Crystal record: CuAg3Nb4O12 (P1)

This crystal was built from CuNbO3 (Pc) by replacing 75% of the Cu by Ag in an ordered pattern.

How was it computed?
Structure relaxed by r2SCAN in the program VASP. Also run on that structure: the hybrid HSE06 (VASP). Relaxed separately: PBEsol (GPAW).

Computing times, on virtual CPUs of a shared Intel Xeon server
Method | k-points | One run
r2SCAN (VASP) | 4×4×3 | not given
PBEsol (GPAW) | 4×4×3 | 4.7 min on 8 CPUs
mBJ (VASP) | 4×4×3 | not given
r2SCANh (VASP) | 2×2×2 | not given
HSE06 (VASP) | 2×2×2 | not given
One run is the wall time to compute the 20-atom cell from scratch, at fixed geometry with those k-points, plus any analysis of its bands, orbitals and charges, which differs between methods.

Where are the atoms?
The crystal is triclinic (P1). Its primitive cell in extended XYZ format, in Å:
20
Lattice="5.585 0.0282 0.1034 0.0256 5.4028 -0.0016 -0.4936 -0.0057 7.8968" pbc="T T T"
O 4.172 1.078 6.455
O 4.24 4.238 2.315
O 3.846 1.563 1.78
O 3.737 3.847 5.699
O 2.575 0.38 3.963
O 2.385 5.031 7.911
O 1.325 1.57 6.215
O 1.48 3.839 2.273
O 0.961 1.075 1.528
O 0.953 4.234 5.662
O -0.196 2.303 3.968
O 0.04 3.326 0.005
Cu 5.524 0.06 0.127
Ag 5.307 5.398 4.076
Ag 2.384 2.721 7.926
Ag 2.632 2.713 3.981
Nb 2.625 0.084 1.814
Nb 2.441 5.364 5.8
Nb -0.35 2.639 6.155
Nb -0.102 2.762 2.155

What is known of its stability?
At 0 K, the machine-learned potential SevenNet-0 finds it unstable against strain. Its r2SCAN energy of mixing from CuNbO3 and AgNbO3 in the P21/c structure is +19 meV/atom.

What does the calculation predict?
Property | r2SCAN | HSE06 | PBEsol
Band gap (eV) | 0.82 | 1.96 | 0.87
Formation energy (eV/atom) | −2.116 | n/a | −1.900
Volume per atom (Å³) | 11.93 | n/a | 11.68
Harmonic-mean electron mass (m_e) | 0.676 | n/a | n/a

In r2SCAN the gap is nearly direct; the valence edge is mainly Cu d; the conduction edge is mainly Nb d.